Monoclinic BaAgI2Br from first principles

This crystal was modelled from BaAgI3 (C2/m) by replacing 33.3% of the I by Br in an ordered pattern.

Method
Structure relaxed by r2SCAN in a DFT program. Also run on that structure: the hybrid HSE06. Relaxed separately: PBEsol and the machine-learned potential PET-OMat-S.

Computing times, on virtual CPUs of a shared AMD EPYC server
Method | k-points | One run
r2SCAN | 3×3×5 | 1.8 min on 1 CPU
PBEsol | 3×3×5 | 57 s on 1 CPU
HISS | 2×2×3 | 1.7 min on 1 CPU
HSE06 | 2×2×3 | 88 s on 1 CPU
PET-OMat-S | n/a | under 1 s on 1 CPU
One run is the wall time to compute the 10-atom cell from scratch, at fixed geometry with those k-points, plus any analysis of its bands, orbitals and charges, which differs between methods.

Spin-orbit coupling is left out of the properties listed below, though the crystal holds I. The formation energy's elemental references include the Br2 molecule and the I2 molecule.

Structure
Monoclinic, C2 (No. 5), with a = 14.926 Å, b = 10.805 Å, c = 4.883 Å, β = 90.6°
Ag 2a (0, 0.1779, 0), 2a (0, 0.8055, 0)
I 4c (0.3906, 0.4910, 0.262), 4c (0.1410, 0.3094, 0.256)
Br 4c (0.1375, 0.6858, 0.250)
Ba 4c (0.2757, 0.0221, 0.241)

Ba has 2 Br at 3.26 to 3.30 and 5 I at 3.49 to 3.70 Å.

Stability
At 0 K, r2SCAN finds a vibration that is very soft or unstable. Its r2SCAN energy of mixing from BaAgI3 and BaAgBr3 in the C2/m structure is +13 meV/atom.

Properties
Property | r2SCAN | HSE06 | PBEsol | PET-OMat-S
Band gap (eV) | 3.37 | 3.91 | 2.61 | n/a
Formation energy (eV/atom) | −1.576 | n/a | −1.399 | −1.374
Volume per atom (Å³) | 39.38 | n/a | 36.84 | 40.59
Bulk modulus (GPa) | n/a | n/a | 21 | 15
Harmonic-mean electron mass (m_e) | 0.324 | n/a | 0.286 | n/a
Harmonic-mean hole mass (m_e) | n/a | n/a | 0.71 | n/a

In r2SCAN the gap is direct; the valence edge is mainly I p; the conduction edge is mainly Ag s and Ba s.